Relaxed structures: HgTe

The amount of Bi in HgTe was varied, by putting it in place of one Te atom in cells of 32, 16 and 8 atoms. In each cell the atoms and the lattice relaxed.

Bi substituting for Te in HgTe (F-43m), 6.25% Bi, spin-polarized, relaxed in PBE (VASP):
{"group": "I-43m", "cell": {"a": 13.328}, "sites": [["Bi", "2a", 0, 0, 0], ["Hg", "8c", 0.124, 0.124, 0.124], ["Hg", "24g", 0.1244, 0.1244, 0.6262], ["Te", "6b", 0, 0, 0.5], ["Te", "24g", 0.0005, 0.251, 0.251]]}

Bi substituting for Te in HgTe (F-43m), 12.5% Bi, spin-polarized, relaxed in PBE (VASP):
{"group": "F-43m", "cell": {"a": 13.353}, "sites": [["Bi", "4d", 0.25, 0.25, 0.75], ["Hg", "16e", 0.1245, 0.1245, 0.1245], ["Hg", "16e", 0.1261, 0.1261, 0.6261], ["Te", "4c", 0.25, 0.25, 0.25], ["Te", "24f", 0, 0, 0.2505]]}

Bi substituting for Te in HgTe (F-43m), 25% Bi, spin-polarized, relaxed in PBE (VASP):
{"group": "P-43m", "cell": {"a": 6.693}, "sites": [["Bi", "1a", 0, 0, 0], ["Hg", "4e", 0.2488, 0.2488, 0.7512], ["Te", "3c", 0, 0.5, 0.5]]}
